Crystal record: MnFe8Pd (Cmmm)

This crystal was built from MnFe8Co (Cmmm; itself made from MnFe4 by substitution) by replacing Co by Pd.

Method
PBEsol: plane-wave DFT (VASP), gave the structure
MACE-MPA-0: machine-learned potential, relaxed for itself
r2SCAN: meta-GGA DFT (VASP), at the PBEsol geometry

Computing times, on virtual CPUs of a shared Intel Xeon server
Method | k-points | One run
PBEsol (VASP) | 11×8×8 | 2.7 min on 16 CPUs
r2SCAN (VASP) | 11×8×8 | 10 min on 16 CPUs
MACE-MPA-0 | n/a | under 1 s on 1 CPU
One run is the wall time to compute the 10-atom cell from scratch, at fixed geometry with those k-points, plus any analysis of its bands, orbitals and charges, which differs between methods.

The formation energy's elemental references include antiferromagnetic fcc Mn. The density of states is a broadened average over interpolated bands, and can be 20% or more from the value at the Fermi level itself. Bulk MnFe8Pd was computed with parallel spins. At its relaxed geometry under PBEsol, one antiparallel start ends about 370 meV per magnetic atom higher, and no other order was tried.

Properties
Property | Method and value
Formation energy (eV/atom) | PBEsol gives 0.072, MACE-MPA-0 gives 0.046
Spin moment per atom (μB) | PBEsol gives 2.17, r2SCAN gives 2.51
Volume per atom (Å³) | PBEsol gives 11.55, MACE-MPA-0 gives 12.39
Bulk modulus (GPa) | MACE-MPA-0 gives 166
Density of states at E_F (states/eV per atom) | PBEsol gives 0.97, r2SCAN gives 0.56

It has no band gap in PBEsol, and the states at the Fermi level are mainly Fe d.

Stability
At 0 K, MACE-MPA-0 finds no imaginary vibration in a supercell of 80 atoms. In PBEsol it is unstable against its elements.

Structure
Orthorhombic, Cmmm (No. 65), with a = 4.029 Å, b = 20.072 Å, c = 2.857 Å
Mn 2a (0, 0, 0)
Fe 4j (0, 0.1040, 1/2), 4j (0, 0.2973, 1/2), 4i (0, 0.3929, 0), 4i (0, 0.2005, 0)
Pd 2c (0, 1/2, 1/2)